Relaxed structures: Si2GeSn

Hydrostatic pressure was applied to Si2GeSn. The atoms and the lattice relaxed at each pressure.

Si2GeSn (P3m1), at 1 GPa, relaxed in PBE (VASP):
{"group": "P3m1", "cell": {"a": 4.09, "c": 6.757}, "sites": [["Ge", "1b", "1/3", "2/3", 0.4555], ["Si", "1c", "2/3", "1/3", 0.567], ["Si", "1c", "2/3", "1/3", 0.917], ["Sn", "1b", "1/3", "2/3", 0.0605]]}

Si2GeSn (P3m1), at 2 GPa, relaxed in PBE (VASP):
{"group": "P3m1", "cell": {"a": 4.07, "c": 6.727}, "sites": [["Ge", "1b", "1/3", "2/3", 0.4555], ["Si", "1c", "2/3", "1/3", 0.5667], ["Si", "1c", "2/3", "1/3", 0.9168], ["Sn", "1b", "1/3", "2/3", 0.061]]}

Si2GeSn (P3m1), at 4 GPa, relaxed in PBE (VASP):
{"group": "P3m1", "cell": {"a": 4.03, "c": 6.677}, "sites": [["Ge", "1b", "1/3", "2/3", 0.4554], ["Si", "1c", "2/3", "1/3", 0.5664], ["Si", "1c", "2/3", "1/3", 0.9164], ["Sn", "1b", "1/3", "2/3", 0.0617]]}
